Relaxed structures: Hf5Zr3N8

Biaxial strain was applied to Hf5Zr3N8 in the (001) plane. Positive strain is tensile. Indices refer to the conventional cell of the ordered crystal (P2/m). On the cubic axes of the simpler crystal in which Zr and Hf aren't told apart, (001) is of the type {111}. The atoms and the rest of the lattice relaxed, so that the only stress is the imposed one.

Hf5Zr3N8 (P2/m), -0.75% biaxial strain in the (001) plane, relaxed in r2SCAN (VASP):
{"group": "P2/m", "cell": {"a": 5.532, "b": 3.182, "c": 10.713, "beta": 100.02}, "sites": [["Hf", "1b", 0, 0.5, 0], ["Hf", "1d", 0.5, 0, 0], ["Hf", "1h", 0.5, 0.5, 0.5], ["Hf", "2m", 0.2487, 0, 0.2492], ["N", "2m", 0.122, 0, 0.8797], ["N", "2m", 0.3861, 0, 0.6231], ["N", "2n", 0.1364, 0.5, 0.3726], ["N", "2n", 0.3704, 0.5, 0.1228], ["Zr", "1c", 0, 0, 0.5], ["Zr", "2n", 0.248, 0.5, 0.7493]]}

Hf5Zr3N8 (P2/m), -0.75% biaxial strain in the (001) plane, relaxed in PBEsol (VASP):
{"group": "P2/m", "cell": {"a": 5.494, "b": 3.165, "c": 10.653, "beta": 99.95}, "sites": [["Hf", "1b", 0, 0.5, 0], ["Hf", "1d", 0.5, 0, 0], ["Hf", "1h", 0.5, 0.5, 0.5], ["Hf", "2m", 0.2491, 0, 0.2492], ["N", "2m", 0.1226, 0, 0.8787], ["N", "2m", 0.3837, 0, 0.6235], ["N", "2n", 0.1338, 0.5, 0.373], ["N", "2n", 0.3712, 0.5, 0.1231], ["Zr", "1c", 0, 0, 0.5], ["Zr", "2n", 0.2488, 0.5, 0.7496]]}

Hf5Zr3N8 (P2/m), -1.5% biaxial strain in the (001) plane, relaxed in r2SCAN (VASP):
{"group": "P2/m", "cell": {"a": 5.49, "b": 3.158, "c": 10.776, "beta": 99.9}, "sites": [["Hf", "1b", 0, 0.5, 0], ["Hf", "1d", 0.5, 0, 0], ["Hf", "1h", 0.5, 0.5, 0.5], ["Hf", "2m", 0.2487, 0, 0.2492], ["N", "2m", 0.1222, 0, 0.8798], ["N", "2m", 0.3856, 0, 0.623], ["N", "2n", 0.1359, 0.5, 0.3726], ["N", "2n", 0.3705, 0.5, 0.1227], ["Zr", "1c", 0, 0, 0.5], ["Zr", "2n", 0.2483, 0.5, 0.7494]]}

Hf5Zr3N8 (P2/m), -1.5% biaxial strain in the (001) plane, relaxed in PBEsol (VASP):
{"group": "P2/m", "cell": {"a": 5.453, "b": 3.141, "c": 10.717, "beta": 99.82}, "sites": [["Hf", "1b", 0, 0.5, 0], ["Hf", "1d", 0.5, 0, 0], ["Hf", "1h", 0.5, 0.5, 0.5], ["Hf", "2m", 0.2491, 0, 0.2492], ["N", "2m", 0.1227, 0, 0.8788], ["N", "2m", 0.3834, 0, 0.6234], ["N", "2n", 0.1335, 0.5, 0.3731], ["N", "2n", 0.3713, 0.5, 0.1231], ["Zr", "1c", 0, 0, 0.5], ["Zr", "2n", 0.2489, 0.5, 0.7496]]}

Hf5Zr3N8 (P2/m), -2.25% biaxial strain in the (001) plane, relaxed in r2SCAN (VASP):
{"group": "P2/m", "cell": {"a": 5.448, "b": 3.133, "c": 10.841, "beta": 99.78}, "sites": [["Hf", "1b", 0, 0.5, 0], ["Hf", "1d", 0.5, 0, 0], ["Hf", "1h", 0.5, 0.5, 0.5], ["Hf", "2m", 0.2489, 0, 0.2492], ["N", "2m", 0.1223, 0, 0.8799], ["N", "2m", 0.3851, 0, 0.6229], ["N", "2n", 0.1355, 0.5, 0.3727], ["N", "2n", 0.3705, 0.5, 0.1226], ["Zr", "1c", 0, 0, 0.5], ["Zr", "2n", 0.2484, 0.5, 0.7495]]}

Hf5Zr3N8 (P2/m), -2.25% biaxial strain in the (001) plane, relaxed in PBEsol (VASP):
{"group": "P2/m", "cell": {"a": 5.411, "b": 3.118, "c": 10.784, "beta": 99.7}, "sites": [["Hf", "1b", 0, 0.5, 0], ["Hf", "1d", 0.5, 0, 0], ["Hf", "1h", 0.5, 0.5, 0.5], ["Hf", "2m", 0.2492, 0, 0.2492], ["N", "2m", 0.1229, 0, 0.8788], ["N", "2m", 0.3831, 0, 0.6233], ["N", "2n", 0.1332, 0.5, 0.3731], ["N", "2n", 0.3713, 0.5, 0.123], ["Zr", "1c", 0, 0, 0.5], ["Zr", "2n", 0.249, 0.5, 0.7497]]}

Hf5Zr3N8 (P2/m), -2.25% biaxial strain in the (001) plane, other dimensions held, relaxed in r2SCAN (VASP):
{"group": "P2/m", "cell": {"a": 5.448, "b": 3.133, "c": 10.643, "beta": 99.93}, "sites": [["Hf", "1b", 0, 0.5, 0], ["Hf", "1d", 0.5, 0, 0], ["Hf", "1h", 0.5, 0.5, 0.5], ["Hf", "2m", 0.2487, 0, 0.249], ["N", "2m", 0.1224, 0, 0.8795], ["N", "2m", 0.3851, 0, 0.6232], ["N", "2n", 0.1354, 0.5, 0.3728], ["N", "2n", 0.3709, 0.5, 0.1229], ["Zr", "1c", 0, 0, 0.5], ["Zr", "2n", 0.2483, 0.5, 0.7494]]}

Hf5Zr3N8 (P2/m), -2.25% biaxial strain in the (001) plane, other dimensions held, relaxed in PBEsol (VASP):
{"group": "P2/m", "cell": {"a": 5.411, "b": 3.118, "c": 10.582, "beta": 99.86}, "sites": [["Hf", "1b", 0, 0.5, 0], ["Hf", "1d", 0.5, 0, 0], ["Hf", "1h", 0.5, 0.5, 0.5], ["Hf", "2m", 0.2491, 0, 0.2491], ["N", "2m", 0.1229, 0, 0.8785], ["N", "2m", 0.3831, 0, 0.6236], ["N", "2n", 0.1331, 0.5, 0.3732], ["N", "2n", 0.3716, 0.5, 0.1232], ["Zr", "1c", 0, 0, 0.5], ["Zr", "2n", 0.2489, 0.5, 0.7496]]}
